Relaxed structures: Ni9GeSb2

A uniaxial stress strained Ni9GeSb2 along [001]. Positive strain is tensile. The atoms and the rest of the lattice relaxed, so that the only stress is the imposed one.

Ni9GeSb2 (P4/mmm), relaxed in PBEsol:
{"group": "P4/mmm", "cell": {"a": 3.637, "c": 10.839}, "sites": [["Ge", "1c", 0.5, 0.5, 0], ["Ni", "1a", 0, 0, 0], ["Ni", "2e", 0, 0.5, 0.5], ["Ni", "2g", 0, 0, 0.3292], ["Ni", "4i", 0, 0.5, 0.1566], ["Sb", "2h", 0.5, 0.5, 0.328]]}

Ni9GeSb2 (P4/mmm), relaxed in HSE06:
{"group": "P4/mmm", "cell": {"a": 3.641, "c": 10.834}, "sites": [["Ge", "1c", 0.5, 0.5, 0], ["Ni", "1a", 0, 0, 0], ["Ni", "2e", 0, 0.5, 0.5], ["Ni", "2g", 0, 0, 0.3295], ["Ni", "4i", 0, 0.5, 0.1569], ["Sb", "2h", 0.5, 0.5, 0.328]]}

Ni9GeSb2 (P4/mmm), -1% uniaxial strain along [001], relaxed in r2SCAN:
{"group": "P4/mmm", "cell": {"a": 3.661, "c": 10.76}, "sites": [["Ge", "1c", 0.5, 0.5, 0], ["Ni", "1a", 0, 0, 0], ["Ni", "2e", 0, 0.5, 0.5], ["Ni", "2g", 0, 0, 0.3291], ["Ni", "4i", 0, 0.5, 0.1562], ["Sb", "2h", 0.5, 0.5, 0.3278]]}

Ni9GeSb2 (P4/mmm), -1% uniaxial strain along [001], relaxed in PBEsol:
{"group": "P4/mmm", "cell": {"a": 3.65, "c": 10.73}, "sites": [["Ge", "1c", 0.5, 0.5, 0], ["Ni", "1a", 0, 0, 0], ["Ni", "2e", 0, 0.5, 0.5], ["Ni", "2g", 0, 0, 0.3292], ["Ni", "4i", 0, 0.5, 0.1565], ["Sb", "2h", 0.5, 0.5, 0.3279]]}

Ni9GeSb2 (P4/mmm), -1% uniaxial strain along [001], relaxed in HSE06:
{"group": "P4/mmm", "cell": {"a": 3.654, "c": 10.725}, "sites": [["Ge", "1c", 0.5, 0.5, 0], ["Ni", "1a", 0, 0, 0], ["Ni", "2e", 0, 0.5, 0.5], ["Ni", "2g", 0, 0, 0.3295], ["Ni", "4i", 0, 0.5, 0.1568], ["Sb", "2h", 0.5, 0.5, 0.328]]}

Ni9GeSb2 (P4/mmm), -2% uniaxial strain along [001], relaxed in r2SCAN:
{"group": "P4/mmm", "cell": {"a": 3.675, "c": 10.652}, "sites": [["Ge", "1c", 0.5, 0.5, 0], ["Ni", "1a", 0, 0, 0], ["Ni", "2e", 0, 0.5, 0.5], ["Ni", "2g", 0, 0, 0.329], ["Ni", "4i", 0, 0.5, 0.156], ["Sb", "2h", 0.5, 0.5, 0.3277]]}

Ni9GeSb2 (P4/mmm), -2% uniaxial strain along [001], relaxed in PBEsol:
{"group": "P4/mmm", "cell": {"a": 3.664, "c": 10.622}, "sites": [["Ge", "1c", 0.5, 0.5, 0], ["Ni", "1a", 0, 0, 0], ["Ni", "2e", 0, 0.5, 0.5], ["Ni", "2g", 0, 0, 0.3291], ["Ni", "4i", 0, 0.5, 0.1563], ["Sb", "2h", 0.5, 0.5, 0.3278]]}

Ni9GeSb2 (P4/mmm), -2% uniaxial strain along [001], relaxed in HSE06:
{"group": "P4/mmm", "cell": {"a": 3.669, "c": 10.617}, "sites": [["Ge", "1c", 0.5, 0.5, 0], ["Ni", "1a", 0, 0, 0], ["Ni", "2e", 0, 0.5, 0.5], ["Ni", "2g", 0, 0, 0.3294], ["Ni", "4i", 0, 0.5, 0.1565], ["Sb", "2h", 0.5, 0.5, 0.3279]]}

Ni9GeSb2 (P4/mmm), -3% uniaxial strain along [001], relaxed in r2SCAN:
{"group": "P4/mmm", "cell": {"a": 3.69, "c": 10.543}, "sites": [["Ge", "1c", 0.5, 0.5, 0], ["Ni", "1a", 0, 0, 0], ["Ni", "2e", 0, 0.5, 0.5], ["Ni", "2g", 0, 0, 0.3289], ["Ni", "4i", 0, 0.5, 0.1558], ["Sb", "2h", 0.5, 0.5, 0.3276]]}

Ni9GeSb2 (P4/mmm), -3% uniaxial strain along [001], relaxed in PBEsol:
{"group": "P4/mmm", "cell": {"a": 3.679, "c": 10.514}, "sites": [["Ge", "1c", 0.5, 0.5, 0], ["Ni", "1a", 0, 0, 0], ["Ni", "2e", 0, 0.5, 0.5], ["Ni", "2g", 0, 0, 0.329], ["Ni", "4i", 0, 0.5, 0.1561], ["Sb", "2h", 0.5, 0.5, 0.3278]]}

Ni9GeSb2 (P4/mmm), -3% uniaxial strain along [001], relaxed in HSE06:
{"group": "P4/mmm", "cell": {"a": 3.685, "c": 10.509}, "sites": [["Ge", "1c", 0.5, 0.5, 0], ["Ni", "1a", 0, 0, 0], ["Ni", "2e", 0, 0.5, 0.5], ["Ni", "2g", 0, 0, 0.3293], ["Ni", "4i", 0, 0.5, 0.1562], ["Sb", "2h", 0.5, 0.5, 0.3278]]}

Ni9GeSb2 (P4/mmm), -3% uniaxial strain along [001], other dimensions held, relaxed in r2SCAN:
{"group": "P4/mmm", "cell": {"a": 3.648, "c": 10.543}, "sites": [["Ge", "1c", 0.5, 0.5, 0], ["Ni", "1a", 0, 0, 0], ["Ni", "2e", 0, 0.5, 0.5], ["Ni", "2g", 0, 0, 0.329], ["Ni", "4i", 0, 0.5, 0.1562], ["Sb", "2h", 0.5, 0.5, 0.3278]]}

Ni9GeSb2 (P4/mmm), -3% uniaxial strain along [001], other dimensions held, relaxed in PBEsol:
{"group": "P4/mmm", "cell": {"a": 3.637, "c": 10.514}, "sites": [["Ge", "1c", 0.5, 0.5, 0], ["Ni", "1a", 0, 0, 0], ["Ni", "2e", 0, 0.5, 0.5], ["Ni", "2g", 0, 0, 0.3291], ["Ni", "4i", 0, 0.5, 0.1564], ["Sb", "2h", 0.5, 0.5, 0.3279]]}

Ni9GeSb2 (P4/mmm), -3% uniaxial strain along [001], other dimensions held, relaxed in HSE06:
{"group": "P4/mmm", "cell": {"a": 3.641, "c": 10.509}, "sites": [["Ge", "1c", 0.5, 0.5, 0], ["Ni", "1a", 0, 0, 0], ["Ni", "2e", 0, 0.5, 0.5], ["Ni", "2g", 0, 0, 0.3294], ["Ni", "4i", 0, 0.5, 0.1566], ["Sb", "2h", 0.5, 0.5, 0.328]]}
